Relaxed structures: WS2

In WS2, one S atom in 16 was replaced by P, As or Br. All runs used one cell of 24 atoms, in which the atoms and the lattice relaxed.

Br substituting for S in WS2 (P63/mmc), 1 in 16, relaxed in rev-vdW-DF2 (VASP):
{"group": "P3m1", "cell": {"a": 6.339, "c": 12.521}, "sites": [["Br", "1a", 0, 0, 0.8999], ["S", "1a", 0, 0, 0.6198], ["S", "1c", "2/3", "1/3", 0.1252], ["S", "1c", "2/3", "1/3", 0.3783], ["S", "3d", 0.0035, 0.5018, 0.6199], ["S", "3d", 0.1665, 0.3329, 0.378], ["S", "3d", 0.1671, 0.3342, 0.1258], ["S", "3d", 0.5002, 0.0004, 0.872], ["W", "1a", 0, 0, 0.2516], ["W", "1c", "2/3", "1/3", 0.7457], ["W", "3d", 0.1659, 0.3317, 0.7456], ["W", "3d", 0.5003, 0.0005, 0.2519]]}
